Tetragonal Fe2PtAl3 from first principles

Fe2PtAl3 was derived from Fe2IrAl3 (P4/mmm) by replacing Ir by Pt.

The geometry is from r2SCAN (VASP, 450 eV cutoff) under symmetry constraints. Single-point runs followed with the hybrid HSE06 (VASP). Values from PBEsol (VASP) and the machine-learned potential PET-OMat-S follow a separate relaxation.

Computing times, on virtual CPUs of a shared AMD EPYC server
Method | k-points | One run
r2SCAN (VASP) | 13×13×5 | not given
PBEsol (VASP) | 13×13×5 | not given
LAK (VASP) | 13×13×5 | not given
HLE17 (VASP) | 13×13×5 | not given
HSE06 (VASP) | 10×10×4 | not given
PET-OMat-S | n/a | under 1 s on 1 CPU
PBEsol+DMFT (w2dynamics) | 18×18×6 | 6.6 min on 8 CPUs
One run is the wall time to compute the 6-atom cell from scratch, at fixed geometry with those k-points, plus any analysis of its bands, orbitals and charges, which differs between methods. HSE06 (VASP) takes its exact exchange from every second k-point along each axis. DMFT's k-points and times are for primitive cells, which can have fewer atoms, and one run covers its bands and all the iterations of its loop.

HSE06 tends to make a metal's bands too wide and its moments too large, so a GGA is often nearer to measurement. The density of states is a broadened average over interpolated bands, and can be 20% or more from the value at the Fermi level itself. The spins were started parallel, and another order may lie lower.

{"space_group": "P4/mmm (No. 123)", "abc_angstrom": [2.911, 2.911, 8.727], "angles": [90, 90, 90], "sites": [["Al", "1d", 0.5, 0.5, 0.5], ["Al", "2h", 0.5, 0.5, 0.1914], ["Fe", "2g", 0, 0, 0.3388], ["Pt", "1a", 0, 0, 0]]}

Formation energy (eV/atom): r2SCAN gives −0.473, PBEsol gives −0.601, PET-OMat-S gives −0.573
Spin moment per atom (μB): r2SCAN gives 0.04, HSE06 gives 0.02, PBEsol gives 0.08
Volume per atom (Å³): r2SCAN gives 12.32, PBEsol gives 12.30, PET-OMat-S gives 12.66
Bulk modulus (GPa): PET-OMat-S gives 175
Density of states at E_F (states/eV per atom): r2SCAN gives 0.68, HSE06 gives 0.24, PBEsol gives 0.74

It has no band gap in r2SCAN, and the states at the Fermi level are mainly Fe d. It has none in HSE06 either. LAK in the program VASP disagrees on the spin moment per atom, giving 0.62 μB. HLE17 in the program VASP disagrees on the spin moment per atom, giving 0.57 μB. LDA in the program GPAW has no result, as it didn't converge within the allowed steps. Dynamical mean-field theory (PBEsol+DMFT in w2dynamics; U = 6.6 eV and J = 0.82 eV on Fe d) describes the paramagnet at 600 K. Such results depend on U and J. The paramagnet is a Fermi liquid. It has a mass enhancement of 1.4 and no large unscreened d moment.

At 0 K, PET-OMat-S finds no imaginary vibration in a supercell of 24 atoms.